Relaxed structures: ZnSe

In ZnSe, a fraction x of the Zn atoms was replaced by Mg. Every composition used one cell of 8 atoms with 4 of these sites, and the atoms and the lattice relaxed.

ZnSe (Cmc21), relaxed in PBE+D3 (SIESTA):
{"group": "Cmc2_1", "cell": {"a": 4.038, "b": 6.99, "c": 6.606}, "sites": [["Se", "4a", 0, 0.3332, 0.1249], ["Zn", "4a", 0, 0.3333, 0.5001]]}

MgZn3Se4 (Cm), relaxed in PBE+D3 (SIESTA):
{"group": "Cm", "cell": {"a": 15.092, "b": 4.088, "c": 7.066, "beta": 117.83}, "sites": [["Mg", "2a", 0.0005, 0, 0.3306], ["Se", "2a", 0.1867, 0.5, 0.0222], ["Se", "2a", 0.1923, 0, 0.5233], ["Se", "2a", 0.4325, 0, 0.0937], ["Se", "2a", 0.439, 0.5, 0.6116], ["Zn", "2a", 0.2467, 0, 0.9136], ["Zn", "2a", 0.2533, 0.5, 0.4198], ["Zn", "2a", 0.4992, 0, 0.835]]}

MgZnSe2 (Cm), relaxed in PBE (GPAW):
{"group": "Cm", "cell": {"a": 15.307, "b": 4.143, "c": 7.192, "beta": 117.86}, "sites": [["Mg", "2a", 0.2519, 0.5, 0.4211], ["Mg", "2a", 0.4968, 0.5, 0.329], ["Se", "2a", 0.187, 0, 0.5267], ["Se", "2a", 0.1881, 0.5, 0.0154], ["Se", "2a", 0.4328, 0, 0.0895], ["Se", "2a", 0.4428, 0.5, 0.6194], ["Zn", "2a", 0.0027, 0.5, 0.8372], ["Zn", "2a", 0.2479, 0, 0.9116]]}

MgZnSe2 (Cm), relaxed in PBE+D3 (SIESTA):
{"group": "Cm", "cell": {"a": 15.241, "b": 4.135, "c": 7.145, "beta": 117.93}, "sites": [["Mg", "2a", 0.2532, 0.5, 0.4228], ["Mg", "2a", 0.4968, 0.5, 0.3276], ["Se", "2a", 0.187, 0, 0.524], ["Se", "2a", 0.1883, 0.5, 0.0172], ["Se", "2a", 0.4323, 0, 0.0907], ["Se", "2a", 0.4435, 0.5, 0.6189], ["Zn", "2a", 0.0025, 0.5, 0.8382], ["Zn", "2a", 0.2465, 0, 0.9106]]}

Mg3ZnSe4 (Cm), relaxed in PBEsol (VASP):
{"group": "Cm", "cell": {"a": 15.286, "b": 4.149, "c": 7.203, "beta": 118.05}, "sites": [["Mg", "2a", 0.0028, 0.5, 0.1703], ["Mg", "2a", 0.2488, 0.5, 0.0798], ["Mg", "2a", 0.4958, 0.5, 0.6614], ["Se", "2a", 0.1868, 0, 0.8433], ["Se", "2a", 0.1942, 0.5, 0.3705], ["Se", "2a", 0.4331, 0, 0.7696], ["Se", "2a", 0.4379, 0.5, 0.2687], ["Zn", "2a", 0.2505, 0, 0.5864]]}

Mg3ZnSe4 (Cm), relaxed in PBE+D3 (SIESTA):
{"group": "Cm", "cell": {"a": 15.361, "b": 4.185, "c": 7.238, "beta": 118.08}, "sites": [["Mg", "2a", 0.0018, 0.5, 0.1685], ["Mg", "2a", 0.2492, 0.5, 0.0812], ["Mg", "2a", 0.4963, 0.5, 0.6616], ["Se", "2a", 0.187, 0, 0.8476], ["Se", "2a", 0.1929, 0.5, 0.3674], ["Se", "2a", 0.4345, 0, 0.7693], ["Se", "2a", 0.4383, 0.5, 0.2686], ["Zn", "2a", 0.2499, 0, 0.5858]]}

MgSe (Cmc21), relaxed in PBE (GPAW):
{"group": "Cmc2_1", "cell": {"a": 4.255, "b": 7.368, "c": 6.859}, "sites": [["Mg", "4a", 0, 0.1667, 0.002], ["Se", "4a", 0, 0.1667, 0.623]]}

MgSe (started in Cmc21), relaxed in PBE+D3 (SIESTA):
{"group": "P6_3mc", "cell": {"a": 4.237, "c": 6.81}, "sites": [["Mg", "2b", "1/3", "2/3", 0.9976], ["Se", "2b", "1/3", "2/3", 0.3774]]}
